Relaxed structures: Ga2Al3BN6

In Ga2Al3BN6, every N atom was replaced by P, As or Sb. Each began in the structure of Ga2Al3BN6, and the atoms and the lattice relaxed within its symmetry.

Ga2Al3BN6 (P3m1), unstable to distortion according to a learned potential, relaxed in PBE (VASP):
{"group": "P3m1", "cell": {"a": 3.086, "c": 14.956}, "sites": [["Al", "1b", "1/3", "2/3", 0.9879], ["Al", "1c", "2/3", "1/3", 0.5147], ["Al", "1c", "2/3", "1/3", 0.8183], ["B", "1b", "1/3", "2/3", 0.6775], ["Ga", "1b", "1/3", "2/3", 0.3414], ["Ga", "1c", "2/3", "1/3", 0.1627], ["N", "1b", "1/3", "2/3", 0.1144], ["N", "1b", "1/3", "2/3", 0.473], ["N", "1b", "1/3", "2/3", 0.7786], ["N", "1c", "2/3", "1/3", 0.2936], ["N", "1c", "2/3", "1/3", 0.6427], ["N", "1c", "2/3", "1/3", 0.9451]]}
